Relaxed structures: ScInAl2N4

In ScInAl2N4, every Sc atom was replaced by Ga or Y. Each began in the structure of ScInAl2N4, and the atoms and the lattice relaxed within its symmetry.

ScInAl2N4 (C2/m), relaxed in PBEsol (VASP):
{"group": "C2/m", "cell": {"a": 10.193, "b": 3.06, "c": 5.249, "beta": 99.74}, "sites": [["Al", "4i", 0.2497, 0, 0.2505], ["In", "2b", 0, 0.5, 0], ["N", "4i", 0.1367, 0.5, 0.3853], ["N", "4i", 0.1411, 0, 0.8778], ["Sc", "2c", 0, 0, 0.5]]}

ScInAl2N4 (C2/m), relaxed in SCAN+rVV10 (VASP):
{"group": "C2/m", "cell": {"a": 10.184, "b": 3.054, "c": 5.248, "beta": 99.75}, "sites": [["Al", "4i", 0.2498, 0, 0.2503], ["In", "2b", 0, 0.5, 0], ["N", "4i", 0.1372, 0.5, 0.3846], ["N", "4i", 0.1413, 0, 0.8781], ["Sc", "2c", 0, 0, 0.5]]}

GaInAl2N4 (C2/m), relaxed in r2SCAN (VASP):
{"group": "C2/m", "cell": {"a": 10.016, "b": 2.999, "c": 5.233, "beta": 99.91}, "sites": [["Al", "4i", 0.2471, 0.5, 0.7434], ["Ga", "2c", 0, 0, 0.5], ["In", "2b", 0, 0.5, 0], ["N", "4i", 0.1326, 0.5, 0.3882], ["N", "4i", 0.1394, 0, 0.8654]]}

GaInAl2N4 (C2/m), relaxed in SCAN+rVV10 (VASP):
{"group": "C2/m", "cell": {"a": 9.985, "b": 2.989, "c": 5.222, "beta": 99.88}, "sites": [["Al", "4i", 0.2473, 0.5, 0.7434], ["Ga", "2c", 0, 0, 0.5], ["In", "2b", 0, 0.5, 0], ["N", "4i", 0.1326, 0.5, 0.388], ["N", "4i", 0.1394, 0, 0.865]]}

YInAl2N4 (C2/m), relaxed in r2SCAN (VASP):
{"group": "C2/m", "cell": {"a": 10.486, "b": 3.141, "c": 5.38, "beta": 99.99}, "sites": [["Al", "4i", 0.2466, 0, 0.2443], ["In", "2b", 0, 0.5, 0], ["N", "4i", 0.1423, 0, 0.889], ["N", "4i", 0.1436, 0.5, 0.3761], ["Y", "2c", 0, 0, 0.5]]}

YInAl2N4 (C2/m), relaxed in SCAN+rVV10 (VASP):
{"group": "C2/m", "cell": {"a": 10.462, "b": 3.134, "c": 5.365, "beta": 100.0}, "sites": [["Al", "4i", 0.2466, 0, 0.2444], ["In", "2b", 0, 0.5, 0], ["N", "4i", 0.1424, 0, 0.8891], ["N", "4i", 0.1437, 0.5, 0.3762], ["Y", "2c", 0, 0, 0.5]]}

GaInAl2N4 (C2/m), held on the lattice of ScInAl2N4, relaxed in r2SCAN (VASP):
{"group": "C2/m", "cell": {"a": 10.216, "b": 3.063, "c": 5.26, "beta": 99.81}, "sites": [["Al", "4i", 0.2461, 0.5, 0.7441], ["Ga", "2c", 0, 0, 0.5], ["In", "2b", 0, 0.5, 0], ["N", "4i", 0.1324, 0.5, 0.3895], ["N", "4i", 0.1394, 0, 0.8677]]}

GaInAl2N4 (C2/m), held on the lattice of ScInAl2N4, relaxed in PBEsol (VASP):
{"group": "C2/m", "cell": {"a": 10.193, "b": 3.06, "c": 5.249, "beta": 99.74}, "sites": [["Al", "4i", 0.2471, 0.5, 0.745], ["Ga", "2c", 0, 0, 0.5], ["In", "2b", 0, 0.5, 0], ["N", "4i", 0.1323, 0.5, 0.3896], ["N", "4i", 0.1395, 0, 0.8685]]}

GaInAl2N4 (C2/m), held on the lattice of ScInAl2N4, relaxed in SCAN+rVV10 (VASP):
{"group": "C2/m", "cell": {"a": 10.184, "b": 3.054, "c": 5.248, "beta": 99.75}, "sites": [["Al", "4i", 0.2463, 0.5, 0.7439], ["Ga", "2c", 0, 0, 0.5], ["In", "2b", 0, 0.5, 0], ["N", "4i", 0.1325, 0.5, 0.389], ["N", "4i", 0.1393, 0, 0.867]]}
